Relaxed structures: HfTiS4

In HfTiS4, every Ti atom was replaced by V, Zr or Sn. Each began in the structure of HfTiS4, and the atoms and the lattice relaxed within its symmetry.

HfTiS4 (Pc), relaxed in PBEsol (GPAW):
{"group": "Pc", "cell": {"a": 5.883, "b": 6.185, "c": 5.933, "beta": 90.87}, "sites": [["Hf", "2a", 0.2801, 0.3106, 0.7519], ["S", "2a", 0.0775, 0.359, 0.3533], ["S", "2a", 0.4387, 0.001, 0.4995], ["S", "2a", 0.5761, 0.493, 0.5], ["S", "2a", 0.9071, 0.1275, 0.8704], ["Ti", "2a", 0.7205, 0.1851, 0.251]]}

HfZrS4 (Pc), relaxed in PBEsol (GPAW):
{"group": "Pc", "cell": {"a": 5.995, "b": 6.349, "c": 6.077, "beta": 90.32}, "sites": [["Hf", "2a", 0.2816, 0.3093, 0.7525], ["S", "2a", 0.088, 0.3654, 0.1374], ["S", "2a", 0.4283, 0.0047, 0.4985], ["S", "2a", 0.5681, 0.4987, 0.5012], ["S", "2a", 0.9149, 0.136, 0.6393], ["Zr", "2a", 0.719, 0.1901, 0.2451]]}

HfSnS4 (Pc), held on the lattice of HfTiS4, relaxed in PBEsol (GPAW):
{"group": "Pc", "cell": {"a": 5.883, "b": 6.185, "c": 5.934, "beta": 90.87}, "sites": [["Hf", "2a", 0.2895, 0.2932, 0.7585], ["S", "2a", 0.1084, 0.3661, 0.3726], ["S", "2a", 0.3944, 0.0558, 0.0748], ["S", "2a", 0.5643, 0.4658, 0.4941], ["S", "2a", 0.8854, 0.156, 0.8151], ["Sn", "2a", 0.758, 0.2161, 0.2109]]}
